Relaxed structures: Nb2Ni4Al3Ge3

Hydrostatic pressure was applied to Nb2Ni4Al3Ge3. The atoms and the lattice relaxed at each pressure.

Nb2Ni4Al3Ge3 (I4/mmm), relaxed in MS-B86bl (VASP):
{"group": "I4/mmm", "cell": {"a": 4.054, "c": 19.667}, "sites": [["Al", "2a", 0, 0, 0], ["Al", "4e", 0, 0, 0.3538], ["Ge", "2b", 0, 0, 0.5], ["Ge", "4e", 0, 0, 0.1488], ["Nb", "4d", 0, 0.5, 0.25], ["Ni", "8g", 0, 0.5, 0.0734]]}

Nb2Ni4Al3Ge3 (I4/mmm), relaxed in HISS (our DFT code):
{"group": "I4/mmm", "cell": {"a": 4.003, "c": 19.716}, "sites": [["Al", "2a", 0, 0, 0], ["Al", "4e", 0, 0, 0.3553], ["Ge", "2b", 0, 0, 0.5], ["Ge", "4e", 0, 0, 0.1493], ["Nb", "4d", 0, 0.5, 0.25], ["Ni", "8g", 0, 0.5, 0.0724]]}

Nb2Ni4Al3Ge3 (I4/mmm), at 5 GPa, relaxed in r2SCAN (our DFT code):
{"group": "I4/mmm", "cell": {"a": 3.999, "c": 19.572}, "sites": [["Al", "2a", 0, 0, 0], ["Al", "4e", 0, 0, 0.3541], ["Ge", "2b", 0, 0, 0.5], ["Ge", "4e", 0, 0, 0.1488], ["Nb", "4d", 0, 0.5, 0.25], ["Ni", "8g", 0, 0.5, 0.0731]]}

Nb2Ni4Al3Ge3 (I4/mmm), at 5 GPa, relaxed in PBEsol (our DFT code):
{"group": "I4/mmm", "cell": {"a": 3.986, "c": 19.538}, "sites": [["Al", "2a", 0, 0, 0], ["Al", "4e", 0, 0, 0.3533], ["Ge", "2b", 0, 0, 0.5], ["Ge", "4e", 0, 0, 0.1496], ["Nb", "4d", 0, 0.5, 0.25], ["Ni", "8g", 0, 0.5, 0.0734]]}

Nb2Ni4Al3Ge3 (I4/mmm), at 5 GPa, relaxed in r2SCAN+rVV10 (our DFT code):
{"group": "I4/mmm", "cell": {"a": 3.988, "c": 19.533}, "sites": [["Al", "2a", 0, 0, 0], ["Al", "4e", 0, 0, 0.3541], ["Ge", "2b", 0, 0, 0.5], ["Ge", "4e", 0, 0, 0.1488], ["Nb", "4d", 0, 0.5, 0.25], ["Ni", "8g", 0, 0.5, 0.0731]]}

Nb2Ni4Al3Ge3 (I4/mmm), at 5 GPa, relaxed in HSE06 (our DFT code):
{"group": "I4/mmm", "cell": {"a": 3.986, "c": 19.609}, "sites": [["Al", "2a", 0, 0, 0], ["Al", "4e", 0, 0, 0.3544], ["Ge", "2b", 0, 0, 0.5], ["Ge", "4e", 0, 0, 0.1495], ["Nb", "4d", 0, 0.5, 0.25], ["Ni", "8g", 0, 0.5, 0.073]]}

Nb2Ni4Al3Ge3 (I4/mmm), at 5 GPa, relaxed in HISS (our DFT code):
{"group": "I4/mmm", "cell": {"a": 3.97, "c": 19.525}, "sites": [["Al", "2a", 0, 0, 0], ["Al", "4e", 0, 0, 0.3551], ["Ge", "2b", 0, 0, 0.5], ["Ge", "4e", 0, 0, 0.1493], ["Nb", "4d", 0, 0.5, 0.25], ["Ni", "8g", 0, 0.5, 0.0727]]}

Nb2Ni4Al3Ge3 (I4/mmm), at 10 GPa, relaxed in r2SCAN (our DFT code):
{"group": "I4/mmm", "cell": {"a": 3.967, "c": 19.395}, "sites": [["Al", "2a", 0, 0, 0], ["Al", "4e", 0, 0, 0.354], ["Ge", "2b", 0, 0, 0.5], ["Ge", "4e", 0, 0, 0.1488], ["Nb", "4d", 0, 0.5, 0.25], ["Ni", "8g", 0, 0.5, 0.0733]]}

Nb2Ni4Al3Ge3 (I4/mmm), at 10 GPa, relaxed in PBEsol (our DFT code):
{"group": "I4/mmm", "cell": {"a": 3.955, "c": 19.358}, "sites": [["Al", "2a", 0, 0, 0], ["Al", "4e", 0, 0, 0.3532], ["Ge", "2b", 0, 0, 0.5], ["Ge", "4e", 0, 0, 0.1496], ["Nb", "4d", 0, 0.5, 0.25], ["Ni", "8g", 0, 0.5, 0.0736]]}

Nb2Ni4Al3Ge3 (I4/mmm), at 10 GPa, relaxed in r2SCAN+rVV10 (our DFT code):
{"group": "I4/mmm", "cell": {"a": 3.957, "c": 19.361}, "sites": [["Al", "2a", 0, 0, 0], ["Al", "4e", 0, 0, 0.354], ["Ge", "2b", 0, 0, 0.5], ["Ge", "4e", 0, 0, 0.1488], ["Nb", "4d", 0, 0.5, 0.25], ["Ni", "8g", 0, 0.5, 0.0733]]}

Nb2Ni4Al3Ge3 (I4/mmm), at 10 GPa, relaxed in HSE06 (our DFT code):
{"group": "I4/mmm", "cell": {"a": 3.956, "c": 19.429}, "sites": [["Al", "2a", 0, 0, 0], ["Al", "4e", 0, 0, 0.3542], ["Ge", "2b", 0, 0, 0.5], ["Ge", "4e", 0, 0, 0.1494], ["Nb", "4d", 0, 0.5, 0.25], ["Ni", "8g", 0, 0.5, 0.0732]]}

Nb2Ni4Al3Ge3 (I4/mmm), at 10 GPa, relaxed in HISS (our DFT code):
{"group": "I4/mmm", "cell": {"a": 3.941, "c": 19.356}, "sites": [["Al", "2a", 0, 0, 0], ["Al", "4e", 0, 0, 0.355], ["Ge", "2b", 0, 0, 0.5], ["Ge", "4e", 0, 0, 0.1492], ["Nb", "4d", 0, 0.5, 0.25], ["Ni", "8g", 0, 0.5, 0.0729]]}

Nb2Ni4Al3Ge3 (I4/mmm), at 20 GPa, relaxed in r2SCAN (our DFT code):
{"group": "I4/mmm", "cell": {"a": 3.912, "c": 19.093}, "sites": [["Al", "2a", 0, 0, 0], ["Al", "4e", 0, 0, 0.3538], ["Ge", "2b", 0, 0, 0.5], ["Ge", "4e", 0, 0, 0.1489], ["Nb", "4d", 0, 0.5, 0.25], ["Ni", "8g", 0, 0.5, 0.0737]]}

Nb2Ni4Al3Ge3 (I4/mmm), at 20 GPa, relaxed in PBEsol (our DFT code):
{"group": "I4/mmm", "cell": {"a": 3.9, "c": 19.057}, "sites": [["Al", "2a", 0, 0, 0], ["Al", "4e", 0, 0, 0.353], ["Ge", "2b", 0, 0, 0.5], ["Ge", "4e", 0, 0, 0.1497], ["Nb", "4d", 0, 0.5, 0.25], ["Ni", "8g", 0, 0.5, 0.074]]}

Nb2Ni4Al3Ge3 (I4/mmm), at 20 GPa, relaxed in r2SCAN+rVV10 (our DFT code):
{"group": "I4/mmm", "cell": {"a": 3.903, "c": 19.068}, "sites": [["Al", "2a", 0, 0, 0], ["Al", "4e", 0, 0, 0.3538], ["Ge", "2b", 0, 0, 0.5], ["Ge", "4e", 0, 0, 0.1489], ["Nb", "4d", 0, 0.5, 0.25], ["Ni", "8g", 0, 0.5, 0.0737]]}

Nb2Ni4Al3Ge3 (I4/mmm), at 20 GPa, relaxed in MS-B86bl (VASP):
{"group": "I4/mmm", "cell": {"a": 3.918, "c": 19.058}, "sites": [["Al", "2a", 0, 0, 0], ["Al", "4e", 0, 0, 0.3533], ["Ge", "2b", 0, 0, 0.5], ["Ge", "4e", 0, 0, 0.1493], ["Nb", "4d", 0, 0.5, 0.25], ["Ni", "8g", 0, 0.5, 0.0739]]}

Nb2Ni4Al3Ge3 (I4/mmm), at 20 GPa, relaxed in HSE06 (our DFT code):
{"group": "I4/mmm", "cell": {"a": 3.902, "c": 19.123}, "sites": [["Al", "2a", 0, 0, 0], ["Al", "4e", 0, 0, 0.354], ["Ge", "2b", 0, 0, 0.5], ["Ge", "4e", 0, 0, 0.1494], ["Nb", "4d", 0, 0.5, 0.25], ["Ni", "8g", 0, 0.5, 0.0736]]}

Nb2Ni4Al3Ge3 (I4/mmm), at 20 GPa, relaxed in HISS (our DFT code):
{"group": "I4/mmm", "cell": {"a": 3.889, "c": 19.068}, "sites": [["Al", "2a", 0, 0, 0], ["Al", "4e", 0, 0, 0.3547], ["Ge", "2b", 0, 0, 0.5], ["Ge", "4e", 0, 0, 0.1492], ["Nb", "4d", 0, 0.5, 0.25], ["Ni", "8g", 0, 0.5, 0.0733]]}
